Relaxed structures: ZnSiO3

In ZnSiO3, one O atom in 30 (site 3 of 4) was replaced by N or P. All runs used one cell of 50 atoms, in which the atoms and the lattice relaxed.

ZnSiO3 (Imm2), relaxed in r2SCAN:
{"group": "Imm2", "cell": {"a": 2.743, "b": 10.845, "c": 5.851}, "sites": [["O", "2a", 0, 0, 0.0382], ["O", "2a", 0, 0, 0.6448], ["O", "4d", 0, 0.3339, 0.3388], ["O", "4d", 0, 0.3925, 0.8442], ["Si", "2a", 0, 0, 0.3406], ["Si", "2b", 0, 0.5, 0.3427], ["Zn", "4d", 0, 0.2441, 0.6339]]}

N substituting for O (site 3 of 4) in ZnSiO3 (Imm2), 1 in 30, spin-polarized, relaxed in r2SCAN:
50
Lattice="6.154 4.1021 -0.7709 -4.0148 4.1021 -4.689 -2.1389 5.4689 5.4591" pbc="T T T"
Si -0.124 5.47 -4.189
O 0.965 6.834 -3.744
Zn -3.232 5.46 -3.548
O 3.288 5.469 -2.878
O -0.767 5.477 -2.525
O -0.786 8.205 -2.539
O -2.858 4.098 -2.121
O -2.869 6.831 -2.128
Zn 1.739 5.492 -1.629
Zn 1.775 8.261 -1.627
Si -1.195 6.844 -1.456
Si -1.222 9.572 -1.455
Si -1.184 1.364 -1.446
Si -1.178 4.103 -1.448
O 4.565 4.094 -1.15
Zn -4.381 6.784 -0.853
O 0.514 1.354 -0.819
O 0.517 4.115 -0.821
O 0.518 6.887 -0.826
N 0.502 9.573 -0.764
O 0.513 12.254 -0.82
O -1.582 2.735 -0.378
O -1.584 5.476 -0.378
O -1.628 8.198 -0.386
O -1.634 10.946 -0.386
O 2.803 2.738 0.093
O 2.813 5.472 0.082
O 2.84 8.198 0.086
Si 3.899 4.102 0.497
Si 3.909 6.836 0.498
O 4.981 5.465 0.933
O -3.327 6.839 0.871
O -3.36 9.569 0.865
Zn 0.782 4.1 1.141
Zn 0.78 6.851 1.144
Zn 0.761 9.578 1.167
Zn 0.779 12.293 1.151
Si -2.242 5.469 1.275
Si -2.256 8.205 1.274
O -1.16 4.102 1.727
O -1.163 6.841 1.722
O -1.197 9.574 1.728
O 3.227 6.838 2.151
O 3.253 9.565 2.164
O 1.131 5.47 2.561
O 1.139 8.212 2.571
O -2.905 8.2 2.936
Si 2.814 8.197 3.234
Zn -0.408 5.444 3.826
Zn -0.402 8.2 3.83

N substituting for O (site 3 of 4) in ZnSiO3 (Imm2), 1 in 30, spin-polarized, relaxed in PBEsol:
50
Lattice="6.1543 4.1087 -0.7731 -4.0143 4.1087 -4.6971 -2.1396 5.4776 5.4693" pbc="T T T"
Si -0.125 5.478 -4.197
O 0.966 6.844 -3.751
Zn -3.237 5.469 -3.554
O 3.282 5.475 -2.89
O -0.77 5.486 -2.529
O -0.788 8.216 -2.544
O -2.868 4.104 -2.123
O -2.88 6.842 -2.128
Zn 1.746 5.501 -1.633
Zn 1.771 8.284 -1.621
Si -1.183 1.366 -1.45
Si -1.179 4.109 -1.451
Si -1.199 6.855 -1.459
Si -1.21 9.588 -1.455
O 4.564 4.1 -1.155
O 0.522 1.355 -0.818
O 0.524 4.122 -0.821
Zn -4.385 6.787 -0.844
O 0.524 6.894 -0.825
N 0.516 9.589 -0.773
O 0.519 12.278 -0.818
O -1.582 2.739 -0.38
O -1.583 5.485 -0.379
O -1.626 8.212 -0.387
O -1.635 10.964 -0.389
O 2.797 2.742 0.093
O 2.808 5.481 0.083
O 2.838 8.211 0.087
Si 3.898 4.108 0.497
Si 3.91 6.847 0.498
O 4.982 5.473 0.932
O -3.328 6.851 0.876
O -3.364 9.584 0.869
Zn 0.78 4.107 1.142
Zn 0.779 6.859 1.145
Zn 0.758 9.593 1.152
Zn 0.773 12.314 1.153
Si -2.241 5.478 1.279
Si -2.255 8.219 1.277
O -1.156 4.108 1.731
O -1.158 6.852 1.728
O -1.194 9.591 1.733
O 3.227 6.851 2.153
O 3.255 9.58 2.169
O 1.129 5.479 2.565
O 1.131 8.229 2.569
O -2.904 8.214 2.943
Si 2.811 8.211 3.237
Zn -0.398 5.452 3.834
Zn -0.398 8.213 3.837

P substituting for O (site 3 of 4) in ZnSiO3 (Imm2), 1 in 30, spin-polarized, relaxed in r2SCAN:
50
Lattice="6.3 4.1083 -0.7639 -4.1209 4.1055 -4.7453 -2.1724 5.4693 5.502" pbc="T T T"
Si -0.146 5.475 -4.245
O 0.97 6.841 -3.799
Zn -3.369 5.435 -3.603
O 3.354 5.543 -2.786
O -0.761 5.48 -2.559
O -0.859 8.206 -2.608
O -2.892 6.825 -2.254
O -2.847 4.073 -2.245
Zn 2.055 8.19 -1.704
Zn 1.768 5.522 -1.55
Si -1.414 9.578 -1.557
Si -1.173 4.103 -1.494
Si -1.208 6.847 -1.513
Si -1.209 1.376 -1.446
O 4.686 4.103 -1.152
Zn -4.269 6.871 -0.925
O 0.514 1.346 -0.822
O 0.534 4.122 -0.831
O 0.499 6.891 -0.831
O 0.498 12.274 -0.849
P 0.614 9.565 -0.683
O -1.743 8.178 -0.452
O -1.573 2.756 -0.387
O -1.628 5.474 -0.427
O -1.714 10.956 -0.415
O 2.903 2.741 0.1
O 2.92 5.483 0.08
O 2.998 8.184 0.07
Si 3.996 4.107 0.504
Si 4.021 6.839 0.517
O -3.42 9.572 0.841
O 5.08 5.474 0.926
O -3.348 6.864 0.877
Zn 0.745 4.107 1.131
Zn 0.772 12.235 1.129
Zn 0.741 6.935 1.152
Si -2.283 5.473 1.274
Si -2.306 8.21 1.269
Zn 0.747 9.605 1.483
O -1.195 6.841 1.71
O -1.272 9.572 1.725
O -1.187 4.109 1.761
O 3.223 6.862 2.145
O 3.291 9.578 2.183
O 1.091 5.478 2.553
O 1.147 8.186 2.696
O -2.938 8.189 2.961
Si 2.886 8.2 3.277
Zn -0.438 5.444 3.886
Zn -0.397 8.186 3.95

P substituting for O (site 3 of 4) in ZnSiO3 (Imm2), 1 in 30, spin-polarized, relaxed in PBEsol:
50
Lattice="6.3024 4.1131 -0.7687 -4.1195 4.11 -4.7519 -2.1757 5.4752 5.5131" pbc="T T T"
Si -0.142 5.48 -4.252
O 0.976 6.848 -3.804
Zn -3.37 5.44 -3.612
O 3.352 5.55 -2.791
O -0.756 5.487 -2.561
O -0.858 8.217 -2.612
O -2.848 4.075 -2.255
O -2.896 6.834 -2.263
Zn 2.064 8.214 -1.715
Si -1.416 9.589 -1.563
Si -1.17 4.108 -1.498
Zn 1.774 5.539 -1.55
Si -1.209 6.856 -1.515
Si -1.206 1.376 -1.448
O 4.692 4.107 -1.156
Zn -4.27 6.869 -0.927
O 0.524 1.344 -0.822
O 0.544 4.131 -0.83
O 0.501 6.907 -0.826
O 0.506 12.279 -0.848
P 0.615 9.57 -0.688
O -1.748 8.189 -0.455
O -1.568 2.76 -0.385
O -1.631 5.48 -0.428
O -1.712 10.966 -0.415
O 2.902 2.744 0.1
O 2.92 5.489 0.08
O 2.992 8.193 0.067
Si 3.999 4.112 0.504
Si 4.023 6.847 0.516
O -3.424 9.583 0.846
O 5.088 5.479 0.928
O -3.36 6.87 0.881
Zn 0.738 4.113 1.129
Zn 0.766 12.242 1.128
Zn 0.732 6.948 1.153
Si -2.287 5.479 1.276
Si -2.308 8.219 1.272
Zn 0.748 9.615 1.482
O -1.197 6.849 1.713
O -1.269 9.582 1.731
O -1.188 4.114 1.767
O 3.221 6.869 2.146
O 3.29 9.587 2.185
O 1.079 5.487 2.552
O 1.139 8.192 2.702
O -2.937 8.196 2.969
Si 2.886 8.207 3.281
Zn -0.432 5.443 3.898
Zn -0.394 8.196 3.961
